Relaxed structures: Y2Ag

Hydrostatic pressure was applied to Y2Ag. The atoms and the lattice relaxed at each pressure.

Y2Ag (P-62m), at 1 GPa, relaxed in r2SCAN (VASP):
{"group": "P-62m", "cell": {"a": 7.539, "c": 4.953}, "sites": [["Ag", "1a", 0, 0, 0], ["Ag", "2d", "1/3", "2/3", 0.5], ["Y", "3f", 0, 0.4052, 0], ["Y", "3g", 0, 0.7368, 0.5]]}

Y2Ag (P-62m), at 1 GPa, relaxed in PBEsol (VASP):
{"group": "P-62m", "cell": {"a": 7.457, "c": 4.838}, "sites": [["Ag", "1a", 0, 0, 0], ["Ag", "2d", "1/3", "2/3", 0.5], ["Y", "3f", 0, 0.4089, 0], ["Y", "3g", 0, 0.7398, 0.5]]}

Y2Ag (P-62m), at 2 GPa, relaxed in r2SCAN (VASP):
{"group": "P-62m", "cell": {"a": 7.503, "c": 4.923}, "sites": [["Ag", "1a", 0, 0, 0], ["Ag", "2d", "1/3", "2/3", 0.5], ["Y", "3f", 0, 0.4062, 0], ["Y", "3g", 0, 0.7373, 0.5]]}

Y2Ag (P-62m), at 2 GPa, relaxed in PBEsol (VASP):
{"group": "P-62m", "cell": {"a": 7.421, "c": 4.809}, "sites": [["Ag", "1a", 0, 0, 0], ["Ag", "2d", "1/3", "2/3", 0.5], ["Y", "3f", 0, 0.41, 0], ["Y", "3g", 0, 0.7402, 0.5]]}

Y2Ag (P-62m), at 4 GPa, relaxed in r2SCAN (VASP):
{"group": "P-62m", "cell": {"a": 7.433, "c": 4.87}, "sites": [["Ag", "1a", 0, 0, 0], ["Ag", "2d", "1/3", "2/3", 0.5], ["Y", "3f", 0, 0.408, 0], ["Y", "3g", 0, 0.7381, 0.5]]}

Y2Ag (P-62m), at 4 GPa, relaxed in PBEsol (VASP):
{"group": "P-62m", "cell": {"a": 7.355, "c": 4.759}, "sites": [["Ag", "1a", 0, 0, 0], ["Ag", "2d", "1/3", "2/3", 0.5], ["Y", "3f", 0, 0.4118, 0], ["Y", "3g", 0, 0.7409, 0.5]]}
